Crystal record: SrCl4 (P-1)

The starting structure is a calculated one from the Open Quantum Materials Database.

Method
Structure relaxed by r2SCAN in our DFT code. Also run on that structure: the hybrid HSE06 (VASP). Relaxed separately: PBEsol (our DFT code).

Computing times, on virtual CPUs of a shared AMD EPYC server
Method | k-points | One run
r2SCAN (our DFT code) | 6×4×4 | 1.7 min on 1 CPU
PBEsol (our DFT code) | 6×4×4 | 80 s on 1 CPU
r2SCAN+D3(BJ)-ATM (our DFT code) | 6×4×4 | 45 s on 1 CPU
DD-PBE0 (VASP) | 3×2×2 | not given
HSE06 (VASP) | 3×2×2 | not given
HSE06+BSE (VASP) | 5×4×3 | not given
One run is the wall time to compute the 10-atom cell from scratch, at fixed geometry with those k-points, plus any analysis of its bands, orbitals and charges, which differs between methods. One run of DD-PBE0 (VASP) leaves out the run for its permittivity. The time of a method with +BSE in its name includes its semilocal bands and screening, but not the run whose gap it borrows.

Structure
{"space_group": "P-1 (No. 2)", "abc_angstrom": [5.353, 7.882, 7.902], "angles": [68.45, 84.7, 72.43], "sites": [["Cl", "2i", 0.2067, 0.0048, 0.1726], ["Cl", "2i", 0.7167, 0.5206, 0.1522], ["Cl", "2i", 0.1133, 0.1678, 0.5956], ["Cl", "2i", 0.3724, 0.3079, 0.4284], ["Sr", "2i", 0.1486, 0.6852, 0.1012]]}

Sr has 7 Cl at 2.88 to 3.12 Å.

Properties
Band gap (eV): r2SCAN gives 3.07, HSE06 gives 4.06, PBEsol gives 2.74
Formation energy (eV/atom): r2SCAN gives −1.700, PBEsol gives −1.550
Volume per atom (Å³): r2SCAN gives 29.55, PBEsol gives 29.01
Mean static permittivity: r2SCAN gives 8.8, PBEsol gives 9.3
Bulk modulus (GPa): PBEsol gives 9
Harmonic-mean hole mass (m_e): r2SCAN gives 2.25

In r2SCAN the valence edge is mainly Cl p; the conduction edge is mainly Cl p. The hybrid DD-PBE0 in the program VASP disagrees on the band gap, giving 5.29 eV. r2SCAN+D3(BJ)-ATM in our DFT code disagrees on the harmonic-mean hole mass, giving 1.64 m_e. The machine-learned potential SevenNet-l3i5+D3(BJ) has no result, as it relaxes the parent to another structure. Excitons were added by the Bethe-Salpeter equation (HSE06+BSE, in VASP), on PBEsol bands moved rigidly to the gap of HSE06. In tests, such excitons' binding energies lay up to 35% above those of published calculations. The ions are held still. In a polar crystal their screening weakens the real binding, at times severalfold if it is well under 1 eV. HSE06's gap is often 1 to 3 eV too narrow in a wide-gap crystal, and about 1 eV in a thin film, which puts the excitons too low by as much, and an index up to 15% too high. In HSE06+BSE, the lowest direct exciton's binding energy is 2.37 eV and the lowest bright exciton's energy is 3.36 eV. The binding energy counts from the smallest direct gap, and that exciton is dark or weak.

Stability
At 0 K, r2SCAN finds no imaginary vibration at the zone centre.